Relaxed structures: SnPtS2Se2

One point defect at a time was put into SnPtS2Se2: Sn-on-S antisite (next to 3 Sn); Pt-on-Se antisite (next to 3 Pt). The perfect cell has 24 atoms. Its lattice was held, and the atoms relaxed.

SnPtS2Se2 (P3m1), relaxed in rev-vdW-DF2 (VASP):
{"group": "P3m1", "cell": {"a": 3.722, "c": 11.047}, "sites": [["Pt", "1a", 0, 0, 0.4967], ["S", "1c", "2/3", "1/3", 0.3903], ["S", "1c", "2/3", "1/3", 0.8599], ["Se", "1b", "1/3", "2/3", 0.1431], ["Se", "1b", "1/3", "2/3", 0.6145], ["Sn", "1a", 0, 0, 0.9954]]}

A neutral Sn-on-S antisite (next to 3 Sn) in SnPtS2Se2 (P3m1), 24-atom cell, relaxed in rev-vdW-DF2 (VASP):
{"group": "P3m1", "cell": {"a": 7.444, "c": 11.047}, "sites": [["Pt", "1c", "2/3", "1/3", 0.5064], ["Pt", "3d", 0.1669, 0.3338, 0.5046], ["S", "1a", 0, 0, 0.6125], ["S", "3d", 0.0003, 0.5001, 0.1396], ["S", "3d", 0.0021, 0.501, 0.611], ["Se", "1b", "1/3", "2/3", 0.3856], ["Se", "1b", "1/3", "2/3", 0.8499], ["Se", "3d", 0.3323, 0.1661, 0.3868], ["Se", "3d", 0.3466, 0.1733, 0.8475], ["Sn", "1a", 0, 0, 0.1905], ["Sn", "1c", "2/3", "1/3", 0.0087], ["Sn", "3d", 0.166, 0.332, 0.9927]]}

A neutral Pt-on-Se antisite (next to 3 Pt) in SnPtS2Se2 (P3m1), 24-atom cell, relaxed in rev-vdW-DF2 (VASP):
{"group": "P3m1", "cell": {"a": 7.444, "c": 11.047}, "sites": [["Pt", "1a", 0, 0, 0.3259], ["Pt", "1b", "1/3", "2/3", 0.4855], ["Pt", "3d", 0.3281, 0.1641, 0.479], ["S", "1c", "2/3", "1/3", 0.1572], ["S", "1c", "2/3", "1/3", 0.5905], ["S", "3d", 0.1506, 0.3013, 0.1738], ["S", "3d", 0.1625, 0.3251, 0.5854], ["Se", "1a", 0, 0, 0.8722], ["Se", "3d", 0.0015, 0.5007, 0.3678], ["Se", "3d", 0.0066, 0.5033, 0.8812], ["Sn", "1b", "1/3", "2/3", 0.0375], ["Sn", "3d", 0.3315, 0.1657, 0.0232]]}
